Relaxed structures: Nb2CuCS2

One point defect at a time was put into Nb2CuCS2: Cu-on-S antisite (6-fold site); Cu-on-Nb antisite (3-fold site); S interstitial. The perfect cell has 24 atoms. Its lattice was held, and the atoms relaxed.

Nb2CuCS2 (P3m1), relaxed in LDA (our DFT code):
{"group": "P3m1", "cell": {"a": 3.298, "c": 8.902}, "sites": [["C", "1c", "2/3", "1/3", 0.4525], ["Cu", "1a", 0, 0, 0.0015], ["Nb", "1a", 0, 0, 0.329], ["Nb", "1b", "1/3", "2/3", 0.5798], ["S", "1a", 0, 0, 0.7605], ["S", "1b", "1/3", "2/3", 0.1365]]}

A neutral Cu-on-S antisite (6-fold site) in Nb2CuCS2 (P3m1), 24-atom cell, relaxed in r2SCAN (our DFT code):
{"group": "P3m1", "cell": {"a": 6.724, "c": 9.003}, "sites": [["C", "1c", "2/3", "1/3", 0.5433], ["C", "3d", 0.1644, 0.3289, 0.55], ["Cu", "1a", 0, 0, 0.8728], ["Cu", "1b", "1/3", "2/3", 0], ["Cu", "3d", 0.3636, 0.1818, 0.0012], ["Nb", "1a", 0, 0, 0.4225], ["Nb", "1b", "1/3", "2/3", 0.6653], ["Nb", "3d", 0.003, 0.5015, 0.4175], ["Nb", "3d", 0.3424, 0.1712, 0.6681], ["S", "1b", "1/3", "2/3", 0.2409], ["S", "3d", 0.0034, 0.5017, 0.8609], ["S", "3d", 0.3307, 0.1653, 0.241]]}

A neutral Cu-on-S antisite (6-fold site) in Nb2CuCS2 (P3m1), 24-atom cell, relaxed in PBEsol (VASP):
{"group": "P3m1", "cell": {"a": 6.629, "c": 8.993}, "sites": [["C", "1c", "2/3", "1/3", 0.543], ["C", "3d", 0.1649, 0.3298, 0.5495], ["Cu", "1a", 0, 0, 0.8752], ["Cu", "1b", "1/3", "2/3", 0.9999], ["Cu", "3d", 0.3729, 0.1865, 0.0027], ["Nb", "1a", 0, 0, 0.4223], ["Nb", "1b", "1/3", "2/3", 0.6661], ["Nb", "3d", 0.0018, 0.5009, 0.4168], ["Nb", "3d", 0.3429, 0.1714, 0.669], ["S", "1b", "1/3", "2/3", 0.2401], ["S", "3d", 0.0038, 0.5019, 0.8596], ["S", "3d", 0.33, 0.165, 0.2405]]}

A neutral Cu-on-S antisite (6-fold site) in Nb2CuCS2 (P3m1), 24-atom cell, relaxed in LDA (our DFT code):
{"group": "P3m1", "cell": {"a": 6.596, "c": 8.902}, "sites": [["C", "1c", "2/3", "1/3", 0.5434], ["C", "3d", 0.1649, 0.3299, 0.5499], ["Cu", "1a", 0, 0, 0.8748], ["Cu", "1b", "1/3", "2/3", 0.9985], ["Cu", "3d", 0.3681, 0.1841, 0.001], ["Nb", "1a", 0, 0, 0.4219], ["Nb", "1b", "1/3", "2/3", 0.6675], ["Nb", "3d", 0.002, 0.501, 0.4164], ["Nb", "3d", 0.3426, 0.1713, 0.6702], ["S", "1b", "1/3", "2/3", 0.2385], ["S", "3d", 0.0036, 0.5018, 0.8622], ["S", "3d", 0.3299, 0.1649, 0.239]]}

A neutral Cu-on-S antisite (6-fold site) in Nb2CuCS2 (P3m1), 24-atom cell, relaxed in r2SCAN+SOC (our DFT code):
{"group": "P3m1", "cell": {"a": 6.723, "c": 9.004}, "sites": [["C", "1c", "2/3", "1/3", 0.5433], ["C", "3d", 0.1644, 0.3289, 0.55], ["Cu", "1a", 0, 0, 0.8727], ["Cu", "1b", "1/3", "2/3", 0.9999], ["Cu", "3d", 0.3635, 0.1818, 0.0012], ["Nb", "1a", 0, 0, 0.4224], ["Nb", "1b", "1/3", "2/3", 0.6654], ["Nb", "3d", 0.0031, 0.5016, 0.4175], ["Nb", "3d", 0.3424, 0.1712, 0.668], ["S", "1b", "1/3", "2/3", 0.2408], ["S", "3d", 0.0033, 0.5017, 0.8609], ["S", "3d", 0.3307, 0.1654, 0.2411]]}

A neutral Cu-on-Nb antisite (3-fold site) in Nb2CuCS2 (P3m1), 24-atom cell, relaxed in r2SCAN (our DFT code):
{"group": "P3m1", "cell": {"a": 6.724, "c": 9.003}, "sites": [["C", "1c", "2/3", "1/3", 0.551], ["C", "3d", 0.1668, 0.3336, 0.5501], ["Cu", "1b", "1/3", "2/3", 0.6399], ["Cu", "1b", "1/3", "2/3", 0.9939], ["Cu", "3d", 0.3603, 0.1801, 0.0014], ["Nb", "1a", 0, 0, 0.4136], ["Nb", "3d", 0.0084, 0.5042, 0.424], ["Nb", "3d", 0.3191, 0.1596, 0.672], ["S", "1a", 0, 0, 0.8687], ["S", "1b", "1/3", "2/3", 0.2402], ["S", "3d", 0.0026, 0.5013, 0.8601], ["S", "3d", 0.337, 0.1685, 0.2437]]}

A neutral Cu-on-Nb antisite (3-fold site) in Nb2CuCS2 (P3m1), 24-atom cell, relaxed in PBEsol (VASP):
{"group": "P3m1", "cell": {"a": 6.629, "c": 8.993}, "sites": [["C", "1c", "2/3", "1/3", 0.5523], ["C", "3d", 0.1667, 0.3333, 0.5503], ["Cu", "1b", "1/3", "2/3", 0.6355], ["Cu", "1b", "1/3", "2/3", 0.9982], ["Cu", "3d", 0.3633, 0.1816, 0.0007], ["Nb", "1a", 0, 0, 0.4148], ["Nb", "3d", 0.0042, 0.5021, 0.4235], ["Nb", "3d", 0.3212, 0.1606, 0.6738], ["S", "1a", 0, 0, 0.8708], ["S", "1b", "1/3", "2/3", 0.2414], ["S", "3d", 0.0063, 0.5032, 0.8585], ["S", "3d", 0.3367, 0.1683, 0.2424]]}

A neutral Cu-on-Nb antisite (3-fold site) in Nb2CuCS2 (P3m1), 24-atom cell, relaxed in LDA (our DFT code):
{"group": "P3m1", "cell": {"a": 6.596, "c": 8.902}, "sites": [["C", "1c", "2/3", "1/3", 0.5527], ["C", "3d", 0.1669, 0.3338, 0.5509], ["Cu", "1b", "1/3", "2/3", 0.6321], ["Cu", "1b", "1/3", "2/3", 0.9968], ["Cu", "3d", 0.3581, 0.1791, 0.9994], ["Nb", "1a", 0, 0, 0.4151], ["Nb", "3d", 0.003, 0.5015, 0.4228], ["Nb", "3d", 0.3224, 0.1612, 0.6751], ["S", "1a", 0, 0, 0.8734], ["S", "1b", "1/3", "2/3", 0.24], ["S", "3d", 0.0061, 0.5031, 0.8613], ["S", "3d", 0.3362, 0.1681, 0.2409]]}

A neutral Cu-on-Nb antisite (3-fold site) in Nb2CuCS2 (P3m1), 24-atom cell, relaxed in r2SCAN+SOC (our DFT code):
{"group": "P3m1", "cell": {"a": 6.723, "c": 9.004}, "sites": [["C", "1c", "2/3", "1/3", 0.551], ["C", "3d", 0.1668, 0.3335, 0.55], ["Cu", "1b", "1/3", "2/3", 0.6399], ["Cu", "1b", "1/3", "2/3", 0.9939], ["Cu", "3d", 0.3605, 0.1802, 0.0014], ["Nb", "1a", 0, 0, 0.4137], ["Nb", "3d", 0.0084, 0.5042, 0.424], ["Nb", "3d", 0.319, 0.1595, 0.6721], ["S", "1a", 0, 0, 0.8689], ["S", "1b", "1/3", "2/3", 0.2402], ["S", "3d", 0.0026, 0.5013, 0.86], ["S", "3d", 0.337, 0.1685, 0.2437]]}

A neutral S interstitial in Nb2CuCS2 (P3m1), 24-atom cell, relaxed in r2SCAN (our DFT code):
{"group": "P3m1", "cell": {"a": 6.724, "c": 9.003}, "sites": [["C", "1b", "1/3", "2/3", 0.5364], ["C", "3d", 0.3334, 0.1667, 0.5519], ["Cu", "1a", 0, 0, 0.0025], ["Cu", "3d", 0.0692, 0.5346, 0.0192], ["Nb", "1a", 0, 0, 0.6689], ["Nb", "1c", "2/3", "1/3", 0.4319], ["Nb", "3d", 0.0244, 0.5122, 0.6703], ["Nb", "3d", 0.1667, 0.3334, 0.4276], ["S", "1a", 0, 0, 0.2449], ["S", "1c", "2/3", "1/3", 0.0222], ["S", "1c", "2/3", "1/3", 0.8036], ["S", "3d", 0.0076, 0.5038, 0.2585], ["S", "3d", 0.1662, 0.3324, 0.8627]]}

A neutral S interstitial in Nb2CuCS2 (P3m1), 24-atom cell, relaxed in PBEsol (VASP):
{"group": "P3m1", "cell": {"a": 6.629, "c": 8.993}, "sites": [["C", "1b", "1/3", "2/3", 0.5354], ["C", "3d", 0.3344, 0.1672, 0.5525], ["Cu", "1a", 0, 0, 0.0024], ["Cu", "3d", 0.0698, 0.5349, 0.0188], ["Nb", "1a", 0, 0, 0.6713], ["Nb", "1c", "2/3", "1/3", 0.4296], ["Nb", "3d", 0.0243, 0.5121, 0.6709], ["Nb", "3d", 0.1659, 0.3318, 0.427], ["S", "1a", 0, 0, 0.2437], ["S", "1c", "2/3", "1/3", 0.0259], ["S", "1c", "2/3", "1/3", 0.8065], ["S", "3d", 0.0085, 0.5043, 0.2572], ["S", "3d", 0.1661, 0.3321, 0.8621]]}

A neutral S interstitial in Nb2CuCS2 (P3m1), 24-atom cell, relaxed in LDA (our DFT code):
{"group": "P3m1", "cell": {"a": 6.596, "c": 8.902}, "sites": [["C", "1b", "1/3", "2/3", 0.5349], ["C", "3d", 0.3346, 0.1673, 0.5527], ["Cu", "1a", 0, 0, 0.0011], ["Cu", "3d", 0.0688, 0.5344, 0.0175], ["Nb", "1a", 0, 0, 0.6722], ["Nb", "1c", "2/3", "1/3", 0.429], ["Nb", "3d", 0.025, 0.5125, 0.672], ["Nb", "3d", 0.1657, 0.3313, 0.4268], ["S", "1a", 0, 0, 0.2422], ["S", "1c", "2/3", "1/3", 0.0274], ["S", "1c", "2/3", "1/3", 0.8063], ["S", "3d", 0.0093, 0.5046, 0.256], ["S", "3d", 0.1658, 0.3316, 0.8643]]}

A neutral S interstitial in Nb2CuCS2 (P3m1), 24-atom cell, relaxed in r2SCAN+SOC (our DFT code):
{"group": "P3m1", "cell": {"a": 6.723, "c": 9.004}, "sites": [["C", "1b", "1/3", "2/3", 0.5364], ["C", "3d", 0.3334, 0.1667, 0.5519], ["Cu", "1a", 0, 0, 0.0026], ["Cu", "3d", 0.0693, 0.5346, 0.0192], ["Nb", "1a", 0, 0, 0.669], ["Nb", "1c", "2/3", "1/3", 0.432], ["Nb", "3d", 0.0247, 0.5123, 0.6704], ["Nb", "3d", 0.1668, 0.3336, 0.4275], ["S", "1a", 0, 0, 0.245], ["S", "1c", "2/3", "1/3", 0.022], ["S", "1c", "2/3", "1/3", 0.8035], ["S", "3d", 0.0076, 0.5038, 0.2584], ["S", "3d", 0.1662, 0.3323, 0.8627]]}
